Computed properties of Mg2PtGa (F-43m)

This crystal was derived from Li2PtGa (F-43m) by replacing Li by Mg.

Method
PBE: plane-wave DFT (GPAW), gave the structure
SevenNet-0: machine-learned potential, relaxed for itself

Computing times, on virtual CPUs of a shared server
Method | k-points | One run
PBE (GPAW) | 11×11×11 | 34 s on 2 CPUs
r2SCAN (VASP) | 11×11×11 | not given
SevenNet-0 | n/a | under 1 s on 1 CPU
One run is the wall time to compute the 4-atom cell from scratch, at fixed geometry with those k-points, plus any analysis of its bands, orbitals and charges, which differs between methods.

A machine-learned potential finds that this structure, once disturbed, distorts and gains at least 61 meV per atom. The plasma energy is the unscreened one, from the bands' slopes on the Fermi surface, which was sampled on a fine grid of its own, and not on the k-mesh. It is not the plasmon's energy, which is shifted by transitions between bands. Among metals that have been measured, Drude fits to optical data mostly come within 10% of such values for simple and noble metals. They are up to about 40% lower for transition metals and their compounds, and lower still for strongly correlated ones. Spin-orbit coupling can matter with Pt: in tests on metals with 5d elements, it lowered the plasma energy by 5% typically and 17% at most. The product ρλ of resistivity and mean free path follows from the Fermi surface alone, which was sampled on a fine grid of its own, and not on the k-mesh. It assumes one mean free path λ for all electrons, and gives neither ρ nor λ by itself. The smaller it is, the less resistivity a thin film's or wire's surfaces add. As a guide to real films it is rough: among metals that have been measured, fits to resistivity against thickness match it for some, and are larger for most, at times tenfold. Spin-orbit coupling can matter with Pt: in tests on W and Pt, it raised ρλ by 10 to 25%.

Structure
The crystal is cubic (F-43m). Its primitive cell in extended XYZ format, in Å:
4
Lattice="0 3.2138 3.2138 3.2138 0 3.2138 3.2138 3.2138 0" pbc="T T T"
Mg 3.214 3.214 3.214
Mg 1.607 1.607 1.607
Ga 4.821 4.821 4.821
Pt 0 0 0

Properties
Property | PBE | SevenNet-0
Formation energy (eV/atom) | −0.478 | −0.540
Volume per atom (Å³) | 16.60 | 16.42
Drude plasma energy (mean over directions), in eV | 6.73 | n/a
Resistivity times mean free path, ρλ (mean over directions), in 10⁻¹⁶ Ω m² | 11.5 | n/a

It has no band gap in PBE.

Stability
At 0 K, SevenNet-0 finds almost no stiffness against one strain.